Hexagonal Ti2AgPtGa2 from first principles

This crystal was derived from Ti2RhPtGa2 (P-6m2) by replacing Rh by Ag.

We optimised the atoms and lattice with plane-wave r2SCAN in our DFT code, keeping the symmetry. For comparison we relaxed it with PBEsol (our DFT code).

Computing times, on virtual CPUs of a shared AMD EPYC server
Method | k-points | One run
r2SCAN (our DFT code) | 10×10×7 | 48 s on 1 CPU
PBEsol (our DFT code) | 10×10×7 | 29 s on 1 CPU
OFR2 (VASP) | 10×10×7 | not given
r2SCAN+SOC (our DFT code) | 10×10×7 | 1.9 min on 1 CPU
HSE06 (our DFT code) | 8×8×6 | 69 s on 4 CPUs
PBEsol+DMFT (w2dynamics) | 14×14×10 | not given
One run is the wall time to compute the 6-atom cell from scratch, at fixed geometry with those k-points, plus any analysis of its bands, orbitals and charges, which differs between methods. DMFT's k-points and times are for primitive cells, which can have fewer atoms, and one run covers its bands and all the iterations of its loop.

The plasma energy is the unscreened one, from the bands' slopes on the Fermi surface, which was sampled on a fine grid of its own, and not on the k-mesh. It is not the plasmon's energy, which is shifted by transitions between bands. Among metals that have been measured, Drude fits to optical data mostly come within 10% of such values for simple and noble metals. They are up to about 40% lower for transition metals and their compounds, and lower still for strongly correlated ones. The mean over directions is a root mean square, and can be far from the value in any one direction: here the values in the basal plane and along c differ by a factor of up to 2.1. Spin-orbit coupling can matter with Pt: in tests on metals with 5d elements, it lowered the plasma energy by 5% typically and 17% at most. The product ρλ of resistivity and mean free path follows from the Fermi surface alone, which was sampled on a fine grid of its own, and not on the k-mesh. It assumes one mean free path λ for all electrons, and gives neither ρ nor λ by itself. The smaller it is, the less resistivity a thin film's or wire's surfaces add. As a guide to real films it is rough: among metals that have been measured, fits to resistivity against thickness match it for some, and are larger for most, at times tenfold. The mean over directions is a harmonic one, and can be far from the value in any one direction: here the values in the basal plane and along c differ by a factor of up to 4.4. Spin-orbit coupling can matter with Pt: in tests on W and Pt, it raised ρλ by 10 to 25%.

The crystal is hexagonal (P-6m2). Its primitive cell in JSON:
{"lattice_angstrom": [[4.3994, 0.0, 0.0], [-2.1997, 3.81, 0.0], [0.0, 0.0, 5.6137]], "species": ["Ti", "Ti", "Ga", "Ga", "Ag", "Pt"], "fractional": [[0.0, 0.0, 0.2571], [0.0, 0.0, 0.7429], [0.3333, 0.6667, 0.5], [0.6667, 0.3333, 0.0], [0.3333, 0.6667, 0.0], [0.6667, 0.3333, 0.5]]}

Method | Formation energy (eV/atom) | Volume per atom (Å³) | Drude plasma energy (mean over directions), in eV | Resistivity times mean free path, ρλ (mean over directions), in 10⁻¹⁶ Ω m²
r2SCAN | −0.526 | 15.68 | 4.69 | 9.73
PBEsol | −0.537 | 15.36 | 4.63 | 9.61

It has no band gap in r2SCAN, and the states at the Fermi level are mainly Ti d. It has none in HSE06 either. Dynamical mean-field theory (PBEsol+DMFT in w2dynamics; U = 3.7 eV and J = 0.57 eV on Ti d) describes the paramagnet at 600 K. Such results depend on U and J. The paramagnet is a Fermi liquid. It has a mass enhancement of 1.3 and no large unscreened d moment.

At 0 K, PBEsol finds an imaginary vibration in a supercell of 192 atoms, which may only come from too few k-points, though PBEsol in the program VASP finds no imaginary vibration at the zone centre.